Relaxed structures: PbSi3C2Ge2

In PbSi3C2Ge2, every Pb atom was replaced by Zr or Hf. Each began in the structure of PbSi3C2Ge2, and the atoms and the lattice relaxed within its symmetry.

ZrSi3C2Ge2 (P3m1), unstable to distortion according to a learned potential, relaxed in PBE (VASP):
{"group": "P3m1", "cell": {"a": 3.138, "c": 14.147}, "sites": [["C", "1b", "1/3", "2/3", 0.8972], ["C", "1c", "2/3", "1/3", 0.7186], ["Ge", "1b", "1/3", "2/3", 0.462], ["Ge", "1c", "2/3", "1/3", 0.1131], ["Si", "1b", "1/3", "2/3", 0.7626], ["Si", "1c", "2/3", "1/3", 0.5843], ["Si", "1c", "2/3", "1/3", 0.9419], ["Zr", "1b", "1/3", "2/3", 0.2703]]}

HfSi3C2Ge2 (P3m1), unstable to distortion according to a learned potential, relaxed in PBE (VASP):
{"group": "P3m1", "cell": {"a": 3.13, "c": 14.119}, "sites": [["C", "1b", "1/3", "2/3", 0.8974], ["C", "1c", "2/3", "1/3", 0.7185], ["Ge", "1b", "1/3", "2/3", 0.4616], ["Ge", "1c", "2/3", "1/3", 0.1138], ["Hf", "1b", "1/3", "2/3", 0.27], ["Si", "1b", "1/3", "2/3", 0.7625], ["Si", "1c", "2/3", "1/3", 0.5839], ["Si", "1c", "2/3", "1/3", 0.9422]]}

HfSi3C2Ge2 (P3m1), held on the lattice of PbSi3C2Ge2, relaxed in PBE (VASP):
{"group": "P3m1", "cell": {"a": 3.208, "c": 14.9}, "sites": [["C", "1b", "1/3", "2/3", 0.8959], ["C", "1c", "2/3", "1/3", 0.7223], ["Ge", "1b", "1/3", "2/3", 0.4655], ["Ge", "1c", "2/3", "1/3", 0.1095], ["Hf", "1b", "1/3", "2/3", 0.2626], ["Si", "1b", "1/3", "2/3", 0.7646], ["Si", "1c", "2/3", "1/3", 0.5905], ["Si", "1c", "2/3", "1/3", 0.9391]]}
